Crystal record: Mg6ZnAl (P4/mmm)

This crystal was modelled from Mg6InAl (P4/mmm) by replacing In by Zn.

The geometry is from r2SCAN (VASP, 450 eV cutoff) under symmetry constraints. Values from the machine-learned potential PET-OMAD-S follow a separate relaxation.

Computing times, on virtual CPUs of a shared Intel Xeon server
Method | k-points | One run
r2SCAN (VASP) | 9×9×5 | 5.8 min on 1 CPU
TPSS (VASP) | 9×9×5 | 9.2 min on 1 CPU
mBEEF (VASP) | 9×9×5 | 6 min on 1 CPU
HSE06 (VASP) | 8×8×4 | 4 min on 12 CPUs
PET-OMAD-S | n/a | under 1 s on 1 CPU
One run is the wall time to compute the 8-atom cell from scratch, at fixed geometry with those k-points, plus any analysis of its bands, orbitals and charges, which differs between methods. HSE06 (VASP) takes its exact exchange from every second k-point along each axis.

The density of states is a broadened average over interpolated bands, and can be 20% or more from the value at the Fermi level itself.

Formation energy (eV/atom): r2SCAN gives 0.000, PET-OMAD-S gives 0.002
Volume per atom (Å³): r2SCAN gives 20.11, PET-OMAD-S gives 20.12
Bulk modulus (GPa): PET-OMAD-S gives 40
Density of states at E_F (states/eV per atom): r2SCAN gives 0.36

It has no band gap in r2SCAN. It has none in HSE06 either.

At 0 K, PET-OMAD-S finds no imaginary vibration in a supercell of 32 atoms.

The crystal is tetragonal (P4/mmm). Its primitive cell in extended XYZ format, in Å:
8
Lattice="4.308 0 0 0 4.308 0 0 0 8.6681" pbc="T T T"
Mg 0 0 0
Mg 0 0 4.334
Mg 0 2.154 2.152
Mg 0 2.154 6.517
Mg 2.154 0 2.152
Mg 2.154 0 6.517
Al 2.154 2.154 4.334
Zn 2.154 2.154 0